Relaxed structures: CoAl

In CoAl, a fraction x of the Co atoms was replaced by Rh. Every composition used one cell of 6 atoms with 3 of these sites, and the atoms and the lattice relaxed.

CoAl (R-3m), relaxed in PBE (VASP):
{"group": "R-3m", "cell": {"a": 4.031, "c": 4.939}, "sites": [["Al", "3a", 0, 0, 0], ["Co", "3b", 0, 0, 0.5]]}

CoAl (R-3m), relaxed in PW91 (GPAW):
{"group": "R-3m", "cell": {"a": 4.036, "c": 4.945}, "sites": [["Al", "3a", 0, 0, 0], ["Co", "3b", 0, 0, 0.5]]}

Co2RhAl3 (P-3m1), relaxed in PBE (VASP):
{"group": "P-3m1", "cell": {"a": 4.107, "c": 5.052}, "sites": [["Al", "1a", 0, 0, 0], ["Al", "2d", "1/3", "2/3", 0.6781], ["Co", "2d", "1/3", "2/3", 0.1653], ["Rh", "1b", 0, 0, 0.5]]}

Co2RhAl3 (P-3m1), relaxed in PW91 (GPAW):
{"group": "P-3m1", "cell": {"a": 4.113, "c": 5.062}, "sites": [["Al", "1a", 0, 0, 0], ["Al", "2d", "1/3", "2/3", 0.6783], ["Co", "2d", "1/3", "2/3", 0.1646], ["Rh", "1b", 0, 0, 0.5]]}

Co2RhAl3 (P-3m1), relaxed in r2SCAN (VASP):
{"group": "P-3m1", "cell": {"a": 4.07, "c": 5.007}, "sites": [["Al", "1a", 0, 0, 0], ["Al", "2d", "1/3", "2/3", 0.6782], ["Co", "2d", "1/3", "2/3", 0.1648], ["Rh", "1b", 0, 0, 0.5]]}

RhAl (R-3m), relaxed in PBE (VASP):
{"group": "R-3m", "cell": {"a": 4.242, "c": 5.201}, "sites": [["Al", "3a", 0, 0, 0], ["Rh", "3b", 0, 0, 0.5]]}
